Relaxed structures: Al4C3

One point defect at a time was put into Al4C3: Al vacancy (site 1 of 2); Al vacancy (site 2 of 2); Al interstitial. The perfect cell has 28 atoms. Its lattice was held, and the atoms relaxed.

A neutral Al interstitial in Al4C3 (R-3m), 28-atom cell, relaxed in PBEsol (GPAW):
{"group": "R3m", "cell": {"a": 6.686, "c": 25.021}, "sites": [["Al", "3a", 0, 0, 0.2026], ["Al", "3a", 0, 0, 0.3912], ["Al", "3a", 0, 0, 0.6297], ["Al", "3a", 0, 0, 0.7952], ["Al", "3a", 0, 0, 0.9225], ["Al", "9b", 0.0022, 0.5011, 0.3727], ["Al", "9b", 0.0148, 0.5074, 0.1997], ["Al", "9b", 0.0219, 0.5109, 0.7932], ["Al", "9b", 0.1834, 0.3667, 0.9703], ["C", "3a", 0, 0, 0.2773], ["C", "3a", 0, 0, 0.49], ["C", "3a", 0, 0, 0.7158], ["C", "9b", 0.1669, 0.3338, 0.0496], ["C", "9b", 0.1695, 0.3391, 0.8287], ["C", "9b", 0.171, 0.342, 0.6149]]}
